Relaxed structures: MgZn4Te5

Films of MgZn4Te5 with (11-20) faces were cut to different thicknesses. Each has the bulk's composition, and bare surfaces. Indices refer to the conventional cell of the ordered crystal (R3m). On the cubic axes of the simpler crystal in which Mg and Zn aren't told apart, (11-20) is of the type {110}. The in-plane lattice was held at the bulk's, and all atoms relaxed.

MgZn4Te5 (R3m), relaxed in PBE (VASP):
{"group": "R3m", "cell": {"a": 4.411, "c": 54.242}, "sites": [["Mg", "3a", 0, 0, 0.0997], ["Te", "3a", 0, 0, 0.0477], ["Te", "3a", 0, 0, 0.25], ["Te", "3a", 0, 0, 0.4525], ["Te", "3a", 0, 0, 0.6488], ["Te", "3a", 0, 0, 0.8513], ["Zn", "3a", 0, 0, 0.2994], ["Zn", "3a", 0, 0, 0.5019], ["Zn", "3a", 0, 0, 0.6981], ["Zn", "3a", 0, 0, 0.9006]]}

The (11-20) surface of MgZn4Te5 (R3m), 4.4 Å film, relaxed in PBE (VASP):
20
Lattice="18.259 0 0 -1.0658 7.5661 0 0 0 15.2057" pbc="T T F"
Te 11.558 0.431 6.134
Te 4.144 2.05 6.323
Te 14.911 3.764 6.306
Te 7.368 4.967 6.326
Te -0.137 6.681 6.32
Zn 8.203 7.296 7.217
Zn 1.789 1.403 7.285
Mg 12.521 2.736 7.319
Zn 5.005 4.339 7.285
Zn 15.772 6.055 7.303
Zn 5.538 0.556 7.921
Zn 16.305 2.272 7.903
Zn 1.256 5.186 7.921
Mg 11.988 6.519 7.887
Zn 8.736 3.513 7.988
Te 7.901 1.184 8.88
Te 0.396 2.898 8.886
Te 3.611 5.834 8.883
Te 14.378 7.547 8.899
Te 11.025 4.214 9.071

The (11-20) surface of MgZn4Te5 (R3m), 6.6 Å film, relaxed in PBE (VASP):
30
Lattice="18.259 0 0 -1.0658 7.5661 0 0 0 17.4114" pbc="T T F"
Te 11.688 0.317 6.21
Te 15.157 3.471 6.347
Te 4.29 1.903 6.368
Te 7.459 4.904 6.364
Te 0.039 6.481 6.367
Mg 12.506 2.864 6.833
Zn 1.818 1.346 7.021
Zn 4.993 4.336 7.017
Zn 15.833 5.909 7.012
Zn 8.189 7.344 6.988
Zn 5.193 0.935 8.706
Te 7.891 1.252 8.706
Zn 15.989 2.499 8.706
Te 0.435 2.827 8.706
Zn 8.338 3.94 8.706
Te 11.037 4.254 8.706
Zn 0.93 5.499 8.706
Te 3.622 5.827 8.706
Mg 11.596 6.999 8.706
Te 14.431 7.382 8.706
Zn 1.818 1.346 10.391
Zn 4.993 4.336 10.394
Zn 15.833 5.909 10.4
Zn 8.189 7.344 10.424
Mg 12.506 2.864 10.579
Te 4.29 1.903 11.043
Te 7.459 4.904 11.047
Te 0.039 6.481 11.044
Te 15.157 3.471 11.065
Te 11.688 0.317 11.202

The (11-20) surface of MgZn4Te5 (R3m), 8.8 Å film, relaxed in PBE (VASP):
40
Lattice="18.259 0 0 -1.0658 7.5661 0 0 0 19.6171" pbc="T T F"
Te 11.661 0.337 6.09
Te 4.281 1.909 6.337
Te 15.17 3.471 6.314
Te 7.462 4.902 6.345
Te 0.054 6.477 6.338
Mg 12.566 2.788 6.962
Zn 8.227 7.317 7.042
Zn 1.853 1.304 7.112
Zn 5.031 4.298 7.109
Zn 15.886 5.87 7.1
Mg 11.679 6.917 8.455
Zn 5.259 0.854 8.567
Zn 16.072 2.413 8.569
Zn 8.412 3.866 8.592
Zn 1.006 5.423 8.58
Te 7.929 1.205 8.759
Te 0.481 2.776 8.792
Te 11.086 4.214 8.788
Te 3.674 5.775 8.794
Te 14.48 7.327 8.773
Te 11.619 0.431 10.83
Te 4.207 1.992 10.823
Te 15.013 3.544 10.844
Te -0.052 6.559 10.826
Te 7.396 4.988 10.858
Zn 8.945 0.083 11.025
Zn 1.539 1.64 11.037
Zn 15.539 6.196 11.048
Zn 4.726 4.637 11.05
Mg 12.212 3.134 11.162
Zn 5.564 0.515 12.508
Zn 16.419 2.087 12.518
Zn 1.32 5.087 12.505
Zn 8.76 3.534 12.575
Mg 12.033 6.571 12.656
Te 7.995 1.119 13.272
Te 0.587 2.694 13.28
Te 3.748 5.692 13.28
Te 14.638 7.254 13.303
Te 11.128 4.12 13.527
